Relaxed structures: SrNi2As2

Films of SrNi2As2 with (101) faces were cut to different thicknesses. Each has the bulk's composition, and bare surfaces. Indices refer to the conventional cell of the ordered crystal (I4/mmm). The in-plane lattice was held at the bulk's, and all atoms relaxed.

SrNi2As2 (I4/mmm), relaxed in PBE (GPAW):
{"group": "I4/mmm", "cell": {"a": 4.152, "c": 10.685}, "sites": [["As", "4e", 0, 0, 0.3579], ["Ni", "4d", 0, 0.5, 0.25], ["Sr", "2a", 0, 0, 0]]}
